Computed properties of Ti3CoIr2Si3 (P3m1)

Ti3CoIr2Si3 was built from Ti3CoNi2Si3 (P3m1; itself made from NiSi2 by substitution) by replacing Ni by Ir.

r2SCAN: meta-GGA DFT (VASP), gave the structure
MACE-MPA-0: machine-learned potential, relaxed for itself

Computing times, on virtual CPUs of a shared AMD EPYC server
Method | k-points | One run
r2SCAN (VASP) | 11×11×3 | not given
r2SCAN (GPAW) | 11×11×3 | 3.6 min on 8 CPUs
OFR2 (VASP) | 11×11×3 | not given
MACE-MPA-0 | n/a | under 1 s on 1 CPU
One run is the wall time to compute the 9-atom cell from scratch, at fixed geometry with those k-points, plus any analysis of its bands, orbitals and charges, which differs between methods.

A machine-learned potential finds that this structure, once disturbed, distorts and gains at least 55 meV per atom. The properties listed below are for a state with no moment on Co. The density of states is a broadened average over interpolated bands, and can be 20% or more from the value at the Fermi level itself.

{"space_group": "P3m1 (No. 156)", "abc_angstrom": [4.077, 4.077, 10.029], "angles": [90, 90, 120], "sites": [["Si", "1c", 0.6667, 0.3333, 0.9302], ["Si", "1a", 0, 0, 0.7421], ["Si", "1b", 0.3333, 0.6667, 0.0862], ["Ti", "1b", 0.3333, 0.6667, 0.5898], ["Ti", "1c", 0.6667, 0.3333, 0.4123], ["Ti", "1a", 0, 0, 0.2411], ["Co", "1b", 0.3333, 0.6667, 0.3244], ["Ir", "1a", 0, 0, 0.9911], ["Ir", "1c", 0.6667, 0.3333, 0.6828]]}

Method | Formation energy (eV/atom) | Volume per atom (Å³) | Density of states at E_F (states/eV per atom)
r2SCAN | −0.465 | 16.04 | 0.65
MACE-MPA-0 | −0.426 | 16.19 | n/a

It has no band gap in r2SCAN.

At 0 K, MACE-MPA-0 finds it unstable against strain.